Relaxed structures: CoCuSnBi

One point defect at a time was put into CoCuSnBi: Cu vacancy; Bi vacancy; Bi interstitial. The perfect cell has 36 atoms. Its lattice was held, and the atoms relaxed.

CoCuSnBi (P3m1), relaxed in r2SCAN:
{"group": "P3m1", "cell": {"a": 4.085, "c": 5.168}, "sites": [["Bi", "1b", "1/3", "2/3", 0.228], ["Co", "1a", 0, 0, 0.9892], ["Cu", "1a", 0, 0, 0.5063], ["Sn", "1c", "2/3", "1/3", 0.7765]]}

A neutral Cu vacancy in CoCuSnBi (P3m1), 36-atom cell, relaxed in r2SCAN:
{"group": "R3m", "cell": {"a": 12.256, "c": 15.503}, "sites": [["Bi", "9b", 0.2123, 0.1062, 0.7442], ["Bi", "9b", 0.2212, 0.4423, 0.075], ["Bi", "9b", 0.2216, 0.4432, 0.7436], ["Co", "3a", 0, 0, 0.0014], ["Co", "3a", 0, 0, 0.3299], ["Co", "3a", 0, 0, 0.6559], ["Co", "18c", 0.0011, 0.3341, 0.3298], ["Cu", "3a", 0, 0, 0.1709], ["Cu", "3a", 0, 0, 0.4979], ["Cu", "18c", 0.0034, 0.3366, 0.5019], ["Sn", "9b", 0.1078, 0.2156, 0.9259], ["Sn", "9b", 0.1087, 0.5543, 0.9267], ["Sn", "9b", 0.1102, 0.5551, 0.2573]]}

A neutral Cu vacancy in CoCuSnBi (P3m1), 36-atom cell, relaxed in PBEsol:
{"group": "R3m", "cell": {"a": 12.185, "c": 15.37}, "sites": [["Bi", "9b", 0.2108, 0.1054, 0.7455], ["Bi", "9b", 0.2211, 0.4422, 0.0756], ["Bi", "9b", 0.2216, 0.4432, 0.7444], ["Co", "3a", 0, 0, 0.002], ["Co", "3a", 0, 0, 0.3302], ["Co", "3a", 0, 0, 0.6559], ["Co", "18c", 0.0012, 0.3342, 0.3303], ["Cu", "3a", 0, 0, 0.1709], ["Cu", "3a", 0, 0, 0.4977], ["Cu", "18c", 0.0032, 0.3363, 0.5019], ["Sn", "9b", 0.1074, 0.2147, 0.9243], ["Sn", "9b", 0.1086, 0.5543, 0.9256], ["Sn", "9b", 0.1102, 0.5551, 0.2561]]}

A neutral Bi vacancy in CoCuSnBi (P3m1), 36-atom cell, relaxed in r2SCAN:
{"group": "R3m", "cell": {"a": 12.256, "c": 15.503}, "sites": [["Bi", "3a", 0, 0, 0.2987], ["Bi", "3a", 0, 0, 0.965], ["Bi", "18c", 0.0006, 0.3334, 0.6327], ["Co", "9b", 0.0987, 0.5494, 0.2159], ["Co", "9b", 0.111, 0.2219, 0.2191], ["Co", "9b", 0.1111, 0.5555, 0.5507], ["Cu", "9b", 0.1079, 0.554, 0.7254], ["Cu", "9b", 0.1101, 0.2201, 0.3903], ["Cu", "9b", 0.1103, 0.2206, 0.722], ["Sn", "9b", 0.2133, 0.1067, 0.4899], ["Sn", "9b", 0.2174, 0.1087, 0.8087], ["Sn", "9b", 0.2204, 0.1102, 0.1473]]}

A neutral Bi vacancy in CoCuSnBi (P3m1), 36-atom cell, relaxed in PBEsol:
{"group": "R3m", "cell": {"a": 12.185, "c": 15.37}, "sites": [["Bi", "3a", 0, 0, 0.299], ["Bi", "3a", 0, 0, 0.9659], ["Bi", "18c", 0.0003, 0.3334, 0.6333], ["Co", "9b", 0.0991, 0.5496, 0.2169], ["Co", "9b", 0.1109, 0.2218, 0.2193], ["Co", "9b", 0.1109, 0.5555, 0.5512], ["Cu", "9b", 0.1077, 0.5538, 0.7254], ["Cu", "9b", 0.1092, 0.2184, 0.7211], ["Cu", "9b", 0.1101, 0.2202, 0.3905], ["Sn", "9b", 0.2132, 0.1066, 0.4889], ["Sn", "9b", 0.2177, 0.1088, 0.8084], ["Sn", "9b", 0.2214, 0.1107, 0.146]]}

A neutral Bi interstitial in CoCuSnBi (P3m1), 36-atom cell, relaxed in r2SCAN:
37
Lattice="6.1281 3.5381 -5.1677 6.1281 -3.5381 5.1677 0 -7.0761 -5.1677" pbc="T T T"
Cu 6.031 -3.561 -7.845
Bi 8.206 -2.663 -6.493
Bi 6.034 1.233 -6.53
Bi 2.084 -5.888 -6.391
Bi 10.289 -5.934 -6.411
Bi 4.098 -2.399 -6.391
Bi 6.123 -5.894 -6.298
Co 2.078 -3.558 -5.166
Co 4.147 0.005 -5.184
Co 4.125 -7.076 -5.146
Co 8.203 -7.095 -5.11
Co 6.148 -3.572 -5.146
Bi 8.332 -0.093 -4.971
Sn 8.235 -4.765 -4.07
Sn 4.111 -4.732 -4.027
Sn 2.104 -7.9 -3.942
Sn 5.851 -1.41 -3.942
Co 6.258 1.104 -3.808
Cu 4.264 -7.126 -2.66
Cu 6.261 -3.668 -2.66
Cu 10.211 -3.686 -2.672
Cu 2.076 -3.557 -2.687
Cu 4.057 0.095 -2.677
Cu 8.217 -7.103 -2.645
Cu 8.148 0.013 -2.391
Bi 4.367 -2.237 -1.326
Bi 6.207 -5.943 -1.246
Bi 8.241 -2.406 -1.243
Co 4.166 -7.14 -0.013
Co 6.224 -3.576 -0.013
Co 0.027 -0.055 -0.016
Sn 6.179 -8.324 1.081
Sn 8.255 -4.728 1.081
Sn 6.202 -1.211 1.098
Sn 10.177 -1.158 1.082
Sn 4.535 -4.977 1.225
Cu 6.255 -3.462 2.495

A neutral Bi interstitial in CoCuSnBi (P3m1), 36-atom cell, relaxed in PBEsol:
37
Lattice="6.0926 3.5176 -5.1234 6.0926 -3.5176 5.1234 0 -7.0351 -5.1234" pbc="T T T"
Cu 5.995 -3.554 -7.774
Bi 5.988 1.233 -6.49
Bi 10.227 -5.898 -6.363
Bi 8.157 -2.657 -6.441
Bi 2.076 -5.849 -6.337
Bi 4.072 -2.391 -6.337
Bi 6.099 -5.866 -6.249
Co 8.158 -7.055 -5.081
Co 4.103 -7.031 -5.107
Co 6.11 -3.556 -5.107
Co 2.066 -3.538 -5.12
Co 4.125 0.002 -5.142
Bi 8.271 -0.085 -4.977
Sn 4.087 -4.705 -3.968
Sn 8.187 -4.742 -4.022
Sn 2.103 -7.866 -3.904
Sn 5.833 -1.406 -3.904
Co 6.217 1.101 -3.788
Cu 2.06 -3.534 -2.66
Cu 4.045 0.103 -2.65
Cu 4.245 -7.082 -2.633
Cu 8.163 -7.058 -2.621
Cu 6.225 -3.653 -2.633
Cu 10.148 -3.67 -2.647
Cu 8.116 0.004 -2.405
Bi 4.349 -2.218 -1.318
Bi 6.173 -5.909 -1.226
Bi 8.191 -2.391 -1.239
Co 4.143 -7.093 -0.013
Co 6.183 -3.559 -0.013
Co 0.03 -0.056 -0.018
Sn 6.142 -8.277 1.096
Sn 8.208 -4.698 1.096
Sn 6.17 -1.202 1.101
Sn 10.109 -1.146 1.084
Sn 4.475 -4.929 1.229
Cu 6.222 -3.436 2.476
